Relaxed structures: Nb3Cr3C

In Nb3Cr3C, one Nb atom in 12 was replaced by Ti, Hf or Ta. All runs used one cell of 28 atoms, in which the atoms and the lattice relaxed.

Nb3Cr3C (Fd-3m), relaxed in r2SCAN:
{"group": "Fd-3m", "origin": 2, "cell": {"a": 11.498}, "sites": [["C", "16d", 0, 0, 0.5], ["Cr", "16c", 0, 0, 0], ["Cr", "32e", 0.0466, 0.0466, 0.2034], ["Nb", "48f", 0.0675, 0.375, 0.875]]}

Nb3Cr3C (Fd-3m), relaxed in PBEsol:
{"group": "Fd-3m", "origin": 2, "cell": {"a": 11.422}, "sites": [["C", "16d", 0, 0, 0.5], ["Cr", "16c", 0, 0, 0], ["Cr", "32e", 0.0466, 0.0466, 0.2034], ["Nb", "48f", 0.0676, 0.375, 0.875]]}

Nb3Cr3C (Fd-3m), relaxed in HSE03:
{"group": "Fd-3m", "origin": 2, "cell": {"a": 11.437}, "sites": [["C", "16d", 0, 0, 0.5], ["Cr", "16c", 0, 0, 0], ["Cr", "32e", 0.0467, 0.0467, 0.2033], ["Nb", "48f", 0.0667, 0.375, 0.875]]}

Nb3Cr3C (Fd-3m), relaxed in HSE06:
{"group": "Fd-3m", "origin": 2, "cell": {"a": 11.43}, "sites": [["C", "16d", 0, 0, 0.5], ["Cr", "16c", 0, 0, 0], ["Cr", "32e", 0.0467, 0.0467, 0.2033], ["Nb", "48f", 0.0667, 0.375, 0.875]]}

Ti substituting for Nb in Nb3Cr3C (Fd-3m), 1 in 12, relaxed in r2SCAN:
{"group": "Imm2", "cell": {"a": 8.095, "b": 8.126, "c": 11.491}, "sites": [["C", "4c", 0.247, 0.5, 0.6247], ["C", "4d", 0, 0.2499, 0.8756], ["Cr", "4c", 0.1566, 0, 0.4213], ["Cr", "4c", 0.1567, 0.5, 0.329], ["Cr", "4c", 0.2498, 0, 0.6249], ["Cr", "4d", 0, 0.1572, 0.5781], ["Cr", "4d", 0, 0.2513, 0.3752], ["Cr", "4d", 0, 0.3431, 0.1712], ["Nb", "2a", 0, 0, 0.1922], ["Nb", "2a", 0, 0, 0.8081], ["Nb", "2b", 0, 0.5, 0.9429], ["Nb", "8e", 0.1923, 0.3077, 0.7494], ["Nb", "8e", 0.1947, 0.1913, 0.9998], ["Ti", "2b", 0, 0.5, 0.5596]]}

Ti substituting for Nb in Nb3Cr3C (Fd-3m), 1 in 12, relaxed in PBEsol:
{"group": "Imm2", "cell": {"a": 8.045, "b": 8.072, "c": 11.416}, "sites": [["C", "4c", 0.247, 0.5, 0.6246], ["C", "4d", 0, 0.2499, 0.8755], ["Cr", "4c", 0.1568, 0.5, 0.3291], ["Cr", "4c", 0.157, 0, 0.4212], ["Cr", "4c", 0.25, 0.5, 0.125], ["Cr", "4d", 0, 0.1571, 0.578], ["Cr", "4d", 0, 0.2511, 0.3753], ["Cr", "4d", 0, 0.343, 0.1713], ["Nb", "2a", 0, 0, 0.1924], ["Nb", "2a", 0, 0, 0.8078], ["Nb", "2b", 0, 0.5, 0.9432], ["Nb", "8e", 0.1924, 0.3076, 0.7495], ["Nb", "8e", 0.1947, 0.1915, 0.9998], ["Ti", "2b", 0, 0.5, 0.5594]]}

Ti substituting for Nb in Nb3Cr3C (Fd-3m), 1 in 12, relaxed in HSE06:
{"group": "Imm2", "cell": {"a": 8.048, "b": 8.085, "c": 11.428}, "sites": [["C", "4c", 0.2473, 0.5, 0.6248], ["C", "4d", 0, 0.2499, 0.8755], ["Cr", "4c", 0.1562, 0, 0.4215], ["Cr", "4c", 0.1566, 0.5, 0.3287], ["Cr", "4c", 0.2496, 0, 0.6248], ["Cr", "4d", 0, 0.1575, 0.5781], ["Cr", "4d", 0, 0.2512, 0.3752], ["Cr", "4d", 0, 0.3434, 0.1713], ["Nb", "2a", 0, 0, 0.1912], ["Nb", "2a", 0, 0, 0.809], ["Nb", "2b", 0, 0.5, 0.9422], ["Nb", "8e", 0.1914, 0.3086, 0.7495], ["Nb", "8e", 0.194, 0.1902, 0.9996], ["Ti", "2b", 0, 0.5, 0.5618]]}

Hf substituting for Nb in Nb3Cr3C (Fd-3m), 1 in 12, relaxed in r2SCAN:
{"group": "Imm2", "cell": {"a": 8.142, "b": 8.171, "c": 11.501}, "sites": [["C", "4c", 0.2498, 0, 0.1255], ["C", "4d", 0, 0.2455, 0.8736], ["Cr", "4c", 0.1545, 0, 0.4215], ["Cr", "4c", 0.1565, 0.5, 0.3291], ["Cr", "4c", 0.2497, 0, 0.6252], ["Cr", "4d", 0, 0.1576, 0.5779], ["Cr", "4d", 0, 0.2509, 0.3753], ["Cr", "4d", 0, 0.3427, 0.1728], ["Hf", "2b", 0, 0.5, 0.9423], ["Nb", "2a", 0, 0, 0.1927], ["Nb", "2a", 0, 0, 0.8052], ["Nb", "2b", 0, 0.5, 0.5586], ["Nb", "8e", 0.1922, 0.1914, 0.9998], ["Nb", "8e", 0.1932, 0.3066, 0.75]]}

Hf substituting for Nb in Nb3Cr3C (Fd-3m), 1 in 12, relaxed in PBEsol:
{"group": "Imm2", "cell": {"a": 8.085, "b": 8.12, "c": 11.423}, "sites": [["C", "4c", 0.25, 0, 0.1257], ["C", "4d", 0, 0.2456, 0.8737], ["Cr", "4c", 0.1545, 0, 0.4216], ["Cr", "4c", 0.1565, 0.5, 0.3291], ["Cr", "4c", 0.2497, 0, 0.6252], ["Cr", "4d", 0, 0.1578, 0.5779], ["Cr", "4d", 0, 0.2508, 0.3753], ["Cr", "4d", 0, 0.3425, 0.1728], ["Hf", "2b", 0, 0.5, 0.9427], ["Nb", "2a", 0, 0, 0.1927], ["Nb", "2a", 0, 0, 0.8048], ["Nb", "2b", 0, 0.5, 0.5582], ["Nb", "8e", 0.1924, 0.1914, 0.9998], ["Nb", "8e", 0.1933, 0.3064, 0.7499]]}

Hf substituting for Nb in Nb3Cr3C (Fd-3m), 1 in 12, relaxed in HSE06:
{"group": "Imm2", "cell": {"a": 8.095, "b": 8.133, "c": 11.437}, "sites": [["C", "4c", 0.2498, 0, 0.1254], ["C", "4d", 0, 0.245, 0.8734], ["Cr", "4c", 0.1539, 0, 0.4216], ["Cr", "4c", 0.1563, 0.5, 0.3292], ["Cr", "4c", 0.2497, 0, 0.6254], ["Cr", "4d", 0, 0.1574, 0.5778], ["Cr", "4d", 0, 0.2511, 0.3753], ["Cr", "4d", 0, 0.3428, 0.1732], ["Hf", "2b", 0, 0.5, 0.9414], ["Nb", "2a", 0, 0, 0.1916], ["Nb", "2a", 0, 0, 0.8061], ["Nb", "2b", 0, 0.5, 0.5596], ["Nb", "8e", 0.1912, 0.1903, 0.9998], ["Nb", "8e", 0.1923, 0.3074, 0.7499]]}

Ta substituting for Nb in Nb3Cr3C (Fd-3m), 1 in 12, relaxed in r2SCAN:
{"group": "Imm2", "cell": {"a": 8.124, "b": 8.131, "c": 11.492}, "sites": [["C", "4c", 0.2494, 0.5, 0.6248], ["C", "4d", 0, 0.2501, 0.875], ["Cr", "4c", 0.1567, 0.5, 0.3287], ["Cr", "4c", 0.157, 0, 0.4215], ["Cr", "4c", 0.2498, 0.5, 0.1252], ["Cr", "4d", 0, 0.1569, 0.5784], ["Cr", "4d", 0, 0.2502, 0.3756], ["Cr", "4d", 0, 0.3432, 0.1717], ["Nb", "2a", 0, 0, 0.1922], ["Nb", "2a", 0, 0, 0.8076], ["Nb", "2b", 0, 0.5, 0.9427], ["Nb", "8e", 0.1921, 0.3076, 0.7497], ["Nb", "8e", 0.1927, 0.1926, 0.9999], ["Ta", "2b", 0, 0.5, 0.5573]]}

Ta substituting for Nb in Nb3Cr3C (Fd-3m), 1 in 12, relaxed in PBEsol:
{"group": "Imm2", "cell": {"a": 8.075, "b": 8.078, "c": 11.417}, "sites": [["C", "4c", 0.2497, 0.5, 0.6248], ["C", "4d", 0, 0.2501, 0.8749], ["Cr", "4c", 0.1568, 0.5, 0.3286], ["Cr", "4c", 0.1571, 0, 0.4215], ["Cr", "4c", 0.2498, 0.5, 0.1252], ["Cr", "4d", 0, 0.1568, 0.5783], ["Cr", "4d", 0, 0.2502, 0.3755], ["Cr", "4d", 0, 0.3431, 0.1717], ["Nb", "2a", 0, 0, 0.1925], ["Nb", "2a", 0, 0, 0.8075], ["Nb", "2b", 0, 0.5, 0.9428], ["Nb", "8e", 0.1923, 0.3075, 0.7498], ["Nb", "8e", 0.1927, 0.1927, 0.9999], ["Ta", "2b", 0, 0.5, 0.5572]]}

Ta substituting for Nb in Nb3Cr3C (Fd-3m), 1 in 12, relaxed in HSE03:
{"group": "Imm2", "cell": {"a": 8.085, "b": 8.088, "c": 11.435}, "sites": [["C", "4c", 0.2499, 0.5, 0.6249], ["C", "4d", 0, 0.2501, 0.8749], ["Cr", "4c", 0.1566, 0, 0.4217], ["Cr", "4c", 0.1568, 0.5, 0.3285], ["Cr", "4c", 0.2498, 0.5, 0.1252], ["Cr", "4d", 0, 0.1567, 0.5783], ["Cr", "4d", 0, 0.2504, 0.3754], ["Cr", "4d", 0, 0.3435, 0.1717], ["Nb", "2a", 0, 0, 0.1918], ["Nb", "2a", 0, 0, 0.8084], ["Nb", "2b", 0, 0.5, 0.9419], ["Nb", "8e", 0.1914, 0.3083, 0.7498], ["Nb", "8e", 0.1917, 0.1917, 0.9999], ["Ta", "2b", 0, 0.5, 0.5581]]}

Ta substituting for Nb in Nb3Cr3C (Fd-3m), 1 in 12, relaxed in HSE06:
{"group": "Imm2", "cell": {"a": 8.081, "b": 8.083, "c": 11.43}, "sites": [["C", "4c", 0.25, 0.5, 0.6249], ["C", "4d", 0, 0.2501, 0.8749], ["Cr", "4c", 0.1566, 0, 0.4217], ["Cr", "4c", 0.1569, 0.5, 0.3285], ["Cr", "4c", 0.2498, 0.5, 0.1252], ["Cr", "4d", 0, 0.1567, 0.5783], ["Cr", "4d", 0, 0.2505, 0.3753], ["Cr", "4d", 0, 0.3435, 0.1717], ["Nb", "2a", 0, 0, 0.1918], ["Nb", "2a", 0, 0, 0.8084], ["Nb", "2b", 0, 0.5, 0.9419], ["Nb", "8e", 0.1914, 0.3083, 0.7498], ["Nb", "8e", 0.1917, 0.1917, 0.9999], ["Ta", "2b", 0, 0.5, 0.5581]]}
